Computed properties of In2AlGaAsSb3 (Amm2)

In2AlGaAsSb3 was built from In2Ga2AsSb3 (Amm2; itself made from InGaSb2 by substitution) by replacing 50% of the Ga by Al in an ordered pattern.

How was it computed?
VASP relaxed the cell in PBEsol, with PBE PAW potentials (Al, Ga_d, As, In_d, Sb), a 450 eV cutoff, Gaussian smearing of 0.02 eV. A copy was also relaxed with the machine-learned potential MACE-MPA-0 and LAK (VASP).

Computing times, on virtual CPUs of a shared server
Method | k-points | One run
PBEsol (VASP) | 6×3×3 | 91 s on 1 CPU
LAK (VASP) | 6×3×3 | 4 min on 2 CPUs
MACE-MPA-0 | n/a | under 1 s on 1 CPU
One run is the wall time to compute the 8-atom cell from scratch, at fixed geometry with those k-points, plus any analysis of its bands, orbitals and charges, which differs between methods.

What does the calculation predict?
Formation energy (eV/atom): PBEsol gives −0.095, MACE-MPA-0 gives −0.154, LAK gives −0.295
Volume per atom (Å³): PBEsol gives 30.16, MACE-MPA-0 gives 31.43, LAK gives 32.21
Bulk modulus (GPa): PBEsol gives 50, MACE-MPA-0 gives 46

It has no band gap in PBEsol.

What is known of its stability?
At 0 K, PBEsol finds no imaginary vibration at the zone centre, though local-orbital PBE+D3(BJ) in the program CP2K finds it unstable, with imaginary vibration at the zone centre (down to 84i cm⁻¹). Its PBEsol energy of mixing from In2Ga2AsSb3 and In2Al2AsSb3 in the Amm2 structure is +9 meV/atom.

Where are the atoms?
The crystal is orthorhombic (Amm2). Its primitive cell in fractional coordinates:
a, b, c = 4.389, 7.633, 7.633 Å; α, β, γ = 70.66°, 90°, 90°
Al 0 0.9996 0.9996
Ga 0 0.5078 0.5078
As 0.5 0.6159 0.6159
In 0.5 0.9848 0.5056
In 0.5 0.5056 0.9848
Sb 0.5 0.1185 0.1185
Sb 0 0.1353 0.6326
Sb 0 0.6326 0.1353

Al has 4 Sb at 2.65 Å; In has 1 As at 2.66 and 3 Sb at 2.79 to 2.80 Å; Ga has 2 As at 2.58 and 2 Sb at 2.68 Å.